Relaxed structures: In2B4PSb5

Biaxial strain was applied to In2B4PSb5 in the (0001) plane. Positive strain is tensile. Indices refer to the conventional cell of the ordered crystal (P3m1). The atoms and the rest of the lattice relaxed, so that the only stress is the imposed one.

In2B4PSb5 (P3m1), unstable to distortion according to a learned potential, relaxed in r2SCAN+rVV10 (VASP):
{"group": "P3m1", "cell": {"a": 3.483, "c": 24.565}, "sites": [["B", "1b", "1/3", "2/3", 0.0256], ["B", "1b", "1/3", "2/3", 0.6414], ["B", "1c", "2/3", "1/3", 0.1528], ["B", "1c", "2/3", "1/3", 0.5108], ["In", "1b", "1/3", "2/3", 0.3775], ["In", "1c", "2/3", "1/3", 0.8647], ["P", "1b", "1/3", "2/3", 0.4888], ["Sb", "1b", "1/3", "2/3", 0.1172], ["Sb", "1b", "1/3", "2/3", 0.7324], ["Sb", "1c", "2/3", "1/3", 0.2438], ["Sb", "1c", "2/3", "1/3", 0.6063], ["Sb", "1c", "2/3", "1/3", 0.9886]]}

In2B4PSb5 (P3m1), unstable to distortion according to a learned potential, relaxed in rev-vdW-DF2 (VASP):
{"group": "P3m1", "cell": {"a": 3.501, "c": 24.541}, "sites": [["B", "1b", "1/3", "2/3", 0.0259], ["B", "1b", "1/3", "2/3", 0.6418], ["B", "1c", "2/3", "1/3", 0.1539], ["B", "1c", "2/3", "1/3", 0.5103], ["In", "1b", "1/3", "2/3", 0.3751], ["In", "1c", "2/3", "1/3", 0.8619], ["P", "1b", "1/3", "2/3", 0.4888], ["Sb", "1b", "1/3", "2/3", 0.1181], ["Sb", "1b", "1/3", "2/3", 0.7336], ["Sb", "1c", "2/3", "1/3", 0.2456], ["Sb", "1c", "2/3", "1/3", 0.6066], ["Sb", "1c", "2/3", "1/3", 0.9884]]}

In2B4PSb5 (P3m1), -1.5% biaxial strain in the (0001) plane, relaxed in r2SCAN+rVV10 (VASP):
{"group": "P3m1", "cell": {"a": 3.43, "c": 25.175}, "sites": [["B", "1b", "1/3", "2/3", 0.0266], ["B", "1b", "1/3", "2/3", 0.6426], ["B", "1c", "2/3", "1/3", 0.152], ["B", "1c", "2/3", "1/3", 0.5124], ["In", "1b", "1/3", "2/3", 0.382], ["In", "1c", "2/3", "1/3", 0.8654], ["P", "1b", "1/3", "2/3", 0.4896], ["Sb", "1b", "1/3", "2/3", 0.1151], ["Sb", "1b", "1/3", "2/3", 0.7311], ["Sb", "1c", "2/3", "1/3", 0.2406], ["Sb", "1c", "2/3", "1/3", 0.605], ["Sb", "1c", "2/3", "1/3", 0.9874]]}

In2B4PSb5 (P3m1), -1.5% biaxial strain in the (0001) plane, relaxed in rev-vdW-DF2 (VASP):
{"group": "P3m1", "cell": {"a": 3.449, "c": 25.215}, "sites": [["B", "1b", "1/3", "2/3", 0.0273], ["B", "1b", "1/3", "2/3", 0.6431], ["B", "1c", "2/3", "1/3", 0.1532], ["B", "1c", "2/3", "1/3", 0.5124], ["In", "1b", "1/3", "2/3", 0.3806], ["In", "1c", "2/3", "1/3", 0.8614], ["P", "1b", "1/3", "2/3", 0.4899], ["Sb", "1b", "1/3", "2/3", 0.1159], ["Sb", "1b", "1/3", "2/3", 0.7319], ["Sb", "1c", "2/3", "1/3", 0.2422], ["Sb", "1c", "2/3", "1/3", 0.6052], ["Sb", "1c", "2/3", "1/3", 0.9866]]}

In2B4PSb5 (P3m1), -0.75% biaxial strain in the (0001) plane, relaxed in r2SCAN+rVV10 (VASP):
{"group": "P3m1", "cell": {"a": 3.457, "c": 25.109}, "sites": [["B", "1b", "1/3", "2/3", 0.0263], ["B", "1b", "1/3", "2/3", 0.6423], ["B", "1c", "2/3", "1/3", 0.1517], ["B", "1c", "2/3", "1/3", 0.5124], ["In", "1b", "1/3", "2/3", 0.3818], ["In", "1c", "2/3", "1/3", 0.8658], ["P", "1b", "1/3", "2/3", 0.4897], ["Sb", "1b", "1/3", "2/3", 0.1153], ["Sb", "1b", "1/3", "2/3", 0.7311], ["Sb", "1c", "2/3", "1/3", 0.2405], ["Sb", "1c", "2/3", "1/3", 0.6052], ["Sb", "1c", "2/3", "1/3", 0.9878]]}

In2B4PSb5 (P3m1), -0.75% biaxial strain in the (0001) plane, relaxed in rev-vdW-DF2 (VASP):
{"group": "P3m1", "cell": {"a": 3.475, "c": 24.722}, "sites": [["B", "1b", "1/3", "2/3", 0.0265], ["B", "1b", "1/3", "2/3", 0.6421], ["B", "1c", "2/3", "1/3", 0.1541], ["B", "1c", "2/3", "1/3", 0.5108], ["In", "1b", "1/3", "2/3", 0.3765], ["In", "1c", "2/3", "1/3", 0.8616], ["P", "1b", "1/3", "2/3", 0.489], ["Sb", "1b", "1/3", "2/3", 0.1176], ["Sb", "1b", "1/3", "2/3", 0.7329], ["Sb", "1c", "2/3", "1/3", 0.2451], ["Sb", "1c", "2/3", "1/3", 0.6059], ["Sb", "1c", "2/3", "1/3", 0.9877]]}

In2B4PSb5 (P3m1), +0.75% biaxial strain in the (0001) plane, relaxed in r2SCAN+rVV10 (VASP):
{"group": "P3m1", "cell": {"a": 3.509, "c": 24.473}, "sites": [["B", "1b", "1/3", "2/3", 0.0253], ["B", "1b", "1/3", "2/3", 0.6412], ["B", "1c", "2/3", "1/3", 0.1527], ["B", "1c", "2/3", "1/3", 0.5106], ["In", "1b", "1/3", "2/3", 0.3768], ["In", "1c", "2/3", "1/3", 0.8645], ["P", "1b", "1/3", "2/3", 0.4887], ["Sb", "1b", "1/3", "2/3", 0.1176], ["Sb", "1b", "1/3", "2/3", 0.7328], ["Sb", "1c", "2/3", "1/3", 0.2441], ["Sb", "1c", "2/3", "1/3", 0.6066], ["Sb", "1c", "2/3", "1/3", 0.989]]}

In2B4PSb5 (P3m1), +0.75% biaxial strain in the (0001) plane, relaxed in rev-vdW-DF2 (VASP):
{"group": "P3m1", "cell": {"a": 3.528, "c": 24.449}, "sites": [["B", "1b", "1/3", "2/3", 0.0255], ["B", "1b", "1/3", "2/3", 0.6416], ["B", "1c", "2/3", "1/3", 0.1536], ["B", "1c", "2/3", "1/3", 0.5102], ["In", "1b", "1/3", "2/3", 0.3744], ["In", "1c", "2/3", "1/3", 0.862], ["P", "1b", "1/3", "2/3", 0.4886], ["Sb", "1b", "1/3", "2/3", 0.1184], ["Sb", "1b", "1/3", "2/3", 0.734], ["Sb", "1c", "2/3", "1/3", 0.2458], ["Sb", "1c", "2/3", "1/3", 0.6069], ["Sb", "1c", "2/3", "1/3", 0.9888]]}

In2B4PSb5 (P3m1), +1.5% biaxial strain in the (0001) plane, relaxed in r2SCAN+rVV10 (VASP):
{"group": "P3m1", "cell": {"a": 3.535, "c": 24.395}, "sites": [["B", "1b", "1/3", "2/3", 0.0251], ["B", "1b", "1/3", "2/3", 0.6411], ["B", "1c", "2/3", "1/3", 0.1526], ["B", "1c", "2/3", "1/3", 0.5106], ["In", "1b", "1/3", "2/3", 0.3765], ["In", "1c", "2/3", "1/3", 0.8639], ["P", "1b", "1/3", "2/3", 0.4887], ["Sb", "1b", "1/3", "2/3", 0.1178], ["Sb", "1b", "1/3", "2/3", 0.733], ["Sb", "1c", "2/3", "1/3", 0.2445], ["Sb", "1c", "2/3", "1/3", 0.6071], ["Sb", "1c", "2/3", "1/3", 0.989]]}

In2B4PSb5 (P3m1), +1.5% biaxial strain in the (0001) plane, relaxed in rev-vdW-DF2 (VASP):
{"group": "P3m1", "cell": {"a": 3.554, "c": 24.373}, "sites": [["B", "1b", "1/3", "2/3", 0.0253], ["B", "1b", "1/3", "2/3", 0.6414], ["B", "1c", "2/3", "1/3", 0.1535], ["B", "1c", "2/3", "1/3", 0.5101], ["In", "1b", "1/3", "2/3", 0.374], ["In", "1c", "2/3", "1/3", 0.8615], ["P", "1b", "1/3", "2/3", 0.4886], ["Sb", "1b", "1/3", "2/3", 0.1187], ["Sb", "1b", "1/3", "2/3", 0.7342], ["Sb", "1c", "2/3", "1/3", 0.2462], ["Sb", "1c", "2/3", "1/3", 0.6073], ["Sb", "1c", "2/3", "1/3", 0.989]]}

In2B4PSb5 (P3m1), +1.5% biaxial strain in the (0001) plane, other dimensions held, relaxed in r2SCAN+rVV10 (VASP):
{"group": "P3m1", "cell": {"a": 3.535, "c": 24.56}, "sites": [["B", "1b", "1/3", "2/3", 0.0252], ["B", "1b", "1/3", "2/3", 0.6409], ["B", "1c", "2/3", "1/3", 0.1521], ["B", "1c", "2/3", "1/3", 0.511], ["In", "1b", "1/3", "2/3", 0.3775], ["In", "1c", "2/3", "1/3", 0.8648], ["P", "1b", "1/3", "2/3", 0.4892], ["Sb", "1b", "1/3", "2/3", 0.1174], ["Sb", "1b", "1/3", "2/3", 0.7322], ["Sb", "1c", "2/3", "1/3", 0.2434], ["Sb", "1c", "2/3", "1/3", 0.6069], ["Sb", "1c", "2/3", "1/3", 0.9893]]}

In2B4PSb5 (P3m1), +1.5% biaxial strain in the (0001) plane, other dimensions held, relaxed in rev-vdW-DF2 (VASP):
{"group": "P3m1", "cell": {"a": 3.554, "c": 24.543}, "sites": [["B", "1b", "1/3", "2/3", 0.0255], ["B", "1b", "1/3", "2/3", 0.6412], ["B", "1c", "2/3", "1/3", 0.153], ["B", "1c", "2/3", "1/3", 0.5105], ["In", "1b", "1/3", "2/3", 0.3748], ["In", "1c", "2/3", "1/3", 0.8624], ["P", "1b", "1/3", "2/3", 0.489], ["Sb", "1b", "1/3", "2/3", 0.1183], ["Sb", "1b", "1/3", "2/3", 0.7334], ["Sb", "1c", "2/3", "1/3", 0.2451], ["Sb", "1c", "2/3", "1/3", 0.6072], ["Sb", "1c", "2/3", "1/3", 0.9893]]}
